Crystal record: BaSbO3 (P-1)

This crystal was built from BaBiO3 (P-1) by replacing Bi by Sb.

How was it computed?
We optimised the atoms and lattice with plane-wave PBEsol in our DFT code, keeping the symmetry. For comparison we relaxed it with the hybrid HSE06 (our DFT code), the machine-learned potential SevenNet-l3i5 and r2SCAN (our DFT code).

Computing times, on virtual CPUs of a shared AMD EPYC server
Method | k-points | One run
PBEsol (our DFT code) | 6×7×6 | 1.7 min on 1 CPU
r2SCAN (our DFT code) | 6×7×6 | 58 s on 1 CPU
HSE06 (our DFT code) | 6×7×6 | 96 s on 6 CPUs
SevenNet-l3i5 | n/a | under 1 s on 1 CPU
One run is the wall time to compute the 10-atom cell from scratch, at fixed geometry with those k-points, plus any analysis of its bands, orbitals and charges, which differs between methods.

The relaxed crystal lies within 0.1 Å of the higher symmetry C2/m. In a test of crystals so near a higher symmetry, about one in twenty had stopped over 1 meV per atom short of its minimum. Spin-orbit coupling is left out of the properties listed below, though the crystal holds Sb.

Where are the atoms?
The crystal is triclinic (P-1). Its primitive cell in extended XYZ format, in Å:
10
Lattice="5.9659 0.0161 -0.0007 2.9655 5.1726 0.0272 0.0181 3.4044 4.9161" pbc="T T T"
O 4.387 6.151 1.446
O 4.562 2.442 3.497
O 2.832 3.451 1.445
O 6.117 5.142 3.498
O 4.691 7.59 3.891
O 4.258 1.003 1.052
Ba 2.985 5.146 3.687
Ba 5.965 3.447 1.256
Sb 0 0 0
Sb 2.992 1.71 2.458

Sb has 6 O at 2.02 to 2.24 Å.

What does the calculation predict?
Property | PBEsol | HSE06 | SevenNet-l3i5 | r2SCAN
Band gap (eV) | 0.64 | 1.62 | n/a | 1.03
Formation energy (eV/atom) | −2.099 | −2.009 | −2.027 | −2.199
Volume per atom (Å³) | 15.09 | 15.17 | 15.77 | 15.26
Bulk modulus (GPa) | n/a | 137 | 117 | n/a
Shear modulus (GPa) | n/a | 25 | 38 | n/a
Debye temperature from elasticity (K) | n/a | 264 | 324 | n/a

In PBEsol the gap is indirect; the valence edge is mainly O p and Sb s; the conduction edge is mainly Sb p, Sb s and O p.

What is known of its stability?
At 0 K, PBEsol finds almost no stiffness against one strain, though PBEsol in the program VASP finds no imaginary vibration at the zone centre.